Relaxed structures: EuTiO2S

In EuTiO2S, every Ti atom was replaced by V, Zr, Sn or Hf. Each began in the structure of EuTiO2S, and the atoms and the lattice relaxed within its symmetry.

EuHfO2S (P4/mmm), held on the lattice of EuTiO2S, spin-polarized, relaxed in PBEsol (VASP):
{"group": "P4/mmm", "cell": {"a": 3.913, "c": 4.784}, "sites": [["Eu", "1a", 0, 0, 0], ["Hf", "1d", 0.5, 0.5, 0.5], ["O", "2e", 0, 0.5, 0.5], ["S", "1c", 0.5, 0.5, 0]]}
